Relaxed structures: Ta4FeZn

One point defect at a time was put into Ta4FeZn: Fe vacancy; Fe-on-Zn antisite. The perfect cell has 24 atoms. Its lattice was held, and the atoms relaxed.

Ta4FeZn (P4/mcc), relaxed in PBEsol:
{"group": "P4/mcc", "cell": {"a": 6.163, "c": 5.01}, "sites": [["Fe", "2a", 0, 0, 0.25], ["Ta", "8m", 0.1468, 0.3289, 0], ["Zn", "2c", 0.5, 0.5, 0.25]]}

A neutral Fe vacancy in Ta4FeZn (P4/mcc), 24-atom cell, relaxed in r2SCAN:
{"group": "I422", "cell": {"a": 8.757, "c": 10.11}, "sites": [["Fe", "2a", 0, 0, 0], ["Fe", "4e", 0, 0, 0.2489], ["Ta", "16k", 0.0852, 0.23, 0.6253], ["Ta", "16k", 0.096, 0.2402, 0.1228], ["Zn", "4c", 0, 0.5, 0], ["Zn", "4d", 0, 0.5, 0.25]]}

A neutral Fe vacancy in Ta4FeZn (P4/mcc), 24-atom cell, relaxed in PBEsol:
{"group": "I422", "cell": {"a": 8.716, "c": 10.02}, "sites": [["Fe", "2a", 0, 0, 0], ["Fe", "4e", 0, 0, 0.2461], ["Ta", "16k", 0.085, 0.2301, 0.6247], ["Ta", "16k", 0.097, 0.241, 0.1228], ["Zn", "4c", 0, 0.5, 0], ["Zn", "4d", 0, 0.5, 0.25]]}

A neutral Fe-on-Zn antisite in Ta4FeZn (P4/mcc), 24-atom cell, relaxed in r2SCAN:
{"group": "I422", "cell": {"a": 8.757, "c": 10.11}, "sites": [["Fe", "2a", 0, 0, 0], ["Fe", "4c", 0, 0.5, 0], ["Fe", "4d", 0, 0.5, 0.25], ["Ta", "16k", 0.0885, 0.2524, 0.877], ["Ta", "16k", 0.089, 0.2672, 0.3749], ["Zn", "2b", 0, 0, 0.5], ["Zn", "4e", 0, 0, 0.2519]]}

A neutral Fe-on-Zn antisite in Ta4FeZn (P4/mcc), 24-atom cell, relaxed in PBEsol:
{"group": "I422", "cell": {"a": 8.716, "c": 10.02}, "sites": [["Fe", "2a", 0, 0, 0], ["Fe", "4c", 0, 0.5, 0], ["Fe", "4d", 0, 0.5, 0.25], ["Ta", "16k", 0.0894, 0.2524, 0.877], ["Ta", "16k", 0.0897, 0.2658, 0.3748], ["Zn", "2b", 0, 0, 0.5], ["Zn", "4e", 0, 0, 0.2517]]}
